TaTi5Pt2 (P-4m2)

This crystal was derived from V3Fe (Pm-3n) by replacing V by Ta, then replacing 83.3% of the Ta by Ti in an ordered pattern, then replacing Fe by Pt.

How was it computed?
The geometry is from PBEsol (our DFT code, 420 eV cutoff) under symmetry constraints. Values from the hybrid HSE06 (our DFT code) and the machine-learned potential PET-OMat-S follow a separate relaxation.

Computing times, on virtual CPUs of a shared AMD EPYC server
Method | k-points | One run
PBEsol (our DFT code) | 9×9×8 | 67 s on 1 CPU
r2SCAN-L (VASP) | 9×9×8 | not given
r2SCAN (our DFT code) | 9×9×8 | 55 s on 1 CPU
HSE06 (our DFT code) | 7×7×7 | 77 s on 6 CPUs
PET-OMat-S | n/a | under 1 s on 1 CPU
One run is the wall time to compute the 8-atom cell from scratch, at fixed geometry with those k-points, plus any analysis of its bands, orbitals and charges, which differs between methods.

HSE06 tends to make a metal's bands too wide and its moments too large, so a GGA is often nearer to measurement. The density of states is a broadened average over interpolated bands, and can be 20% or more from the value at the Fermi level itself.

What does the calculation predict?
Formation energy (eV/atom): PBEsol gives −0.656, HSE06 gives −0.694, PET-OMat-S gives −0.633
Volume per atom (Å³): PBEsol gives 15.68, HSE06 gives 15.96, PET-OMat-S gives 16.26
Bulk modulus (GPa): PBEsol gives 185, HSE06 gives 188, PET-OMat-S gives 166
Density of states at E_F (states/eV per atom): PBEsol gives 0.97, HSE06 gives 0.65
Shear modulus (GPa): PBEsol gives 82, HSE06 gives 80, PET-OMat-S gives 74
Debye temperature from elasticity (K): PBEsol gives 368, HSE06 gives 365, PET-OMat-S gives 352

It has no band gap in PBEsol, and the states at the Fermi level are mainly Ti d. It has none in HSE06 either. The force field EAM disagrees on the shear modulus, giving 32 GPa.

What is known of its stability?
At 0 K, PBEsol finds no imaginary vibration at the zone centre.

Where are the atoms?
The crystal is tetragonal (P-4m2). Its primitive cell in POSCAR format:
TaTi5Pt2
1.0
4.9936 0 0
0 4.9936 0
0 0 5.0319
Ti Ta Pt
5 1 2
Direct
0.2491 0 0.5031
0.7509 0 0.5031
0.5 0.7491 0.9969
0.5 0.2509 0.9969
0 0.5 0.75
0 0.5 0.25
0 0 0.002
0.5 0.5 0.498